Relaxed structures: RuSe2

In RuSe2, a fraction x of the Ru atoms was replaced by Os. Every composition used one cell of 12 atoms with 4 of these sites, and the atoms and the lattice relaxed.

RuSe2 (Pa-3), relaxed in r2SCAN (VASP):
{"group": "Pa-3", "cell": {"a": 5.971}, "sites": [["Ru", "4a", 0, 0, 0], ["Se", "8c", 0.1197, 0.6197, 0.8803]]}

OsRu3Se8 (R-3), relaxed in PBEsol (VASP):
{"group": "R-3", "cell": {"a": 8.376, "c": 10.273}, "sites": [["Os", "3a", 0, 0, 0], ["Ru", "9e", 0, 0.5, 0], ["Se", "6c", 0, 0, 0.3786], ["Se", "18f", 0.0043, 0.2522, 0.8736]]}

OsRuSe4 (P21/c), relaxed in PBEsol (VASP):
{"group": "P2_1/c", "cell": {"a": 5.932, "b": 5.932, "c": 5.932, "beta": 90.11}, "sites": [["Os", "2a", 0, 0, 0], ["Ru", "2d", 0.5, 0, 0.5], ["Se", "4e", 0.1223, 0.1216, 0.6222], ["Se", "4e", 0.3786, 0.6222, 0.6215]]}

Os3RuSe8 (R-3), relaxed in PBEsol (VASP):
{"group": "R-3", "cell": {"a": 8.402, "c": 10.274}, "sites": [["Os", "9e", 0, 0.5, 0], ["Ru", "3a", 0, 0, 0], ["Se", "6c", 0, 0, 0.3776], ["Se", "18f", 0.0041, 0.252, 0.8743]]}

OsSe2 (Pa-3), relaxed in r2SCAN (VASP):
{"group": "Pa-3", "cell": {"a": 5.98}, "sites": [["Os", "4a", 0, 0, 0], ["Se", "8c", 0.1215, 0.6215, 0.8785]]}
